Cu4In4Te3SeS4 (P1)

Cu4In4Te3SeS4 was derived from CuInSe2 (I-42d) by replacing 50% of the Se by S in an ordered pattern, then rearranging the Cu and In atoms into a pattern of space group P1, then replacing 75% of the Se by Te in an ordered pattern.

We optimised the atoms and lattice with plane-wave PBEsol. For comparison we relaxed it with the hybrid HSE06 and the hybrid B3LYP+SOC.

Computing times, on virtual CPUs of a shared AMD EPYC server
Method | k-points | One run
PBEsol | 4×4×3 | 2.4 min on 1 CPU
r2SCAN | 4×4×3 | 94 s on 2 CPUs
HSE06 | 3×3×2 | 3.2 min on 2 CPUs
B3LYP+SOC | 3×3×2 | 11 min on 16 CPUs
One run is the wall time to compute the 16-atom cell from scratch, at fixed geometry with those k-points, plus any analysis of its bands, orbitals and charges, which differs between methods. Semilocal runs correct the energies, forces and stresses of HSE06 and B3LYP+SOC for a coarse k-mesh, and a single run's time leaves them out.

The formation energy's elemental references include the S8 molecule. B3LYP is a global hybrid with parameters that were fitted to molecules. The HSE06 k-mesh is coarse, which can put its gap about 0.1 eV off.

The crystal is triclinic (P1). Its primitive cell in extended XYZ format, in Å:
16
Lattice="-2.9044 -2.8977 -5.744 -2.8859 -2.909 5.7405 -5.8038 5.8201 -0.0148" pbc="T T T"
Cu -5.502 -3.013 2.877
Cu -5.867 5.605 -0.045
Cu -3.022 -2.62 -0.187
Cu -8.718 -2.66 0.11
In -8.577 0.13 -2.844
In -5.655 -0.222 0.002
In -6.147 2.911 -2.737
In -2.876 -0.093 2.786
S -1.563 -1.328 -1.308
S -7.328 -1.571 -1.369
S -4.304 -1.711 1.459
S -7.311 1.519 -4.499
Te -7.416 1.561 1.268
Te -4.208 -1.317 -4.435
Te -4.095 1.5 -1.478
Se -10.183 1.427 -1.233

Property | Method and value
Band gap (eV) | PBEsol gives 0.00, HSE06 gives 0.23
Formation energy (eV/atom) | PBEsol gives −0.344, HSE06 gives −0.494
Volume per atom (Å³) | PBEsol gives 24.19, HSE06 gives 25.10, B3LYP+SOC gives 26.59

It has no band gap in PBEsol.

At 0 K, r2SCAN in a DFT program finds no imaginary vibration at the zone centre. Its PBEsol energy of mixing from CuInSeS and CuInTeS in the P1 structure is +4 meV/atom.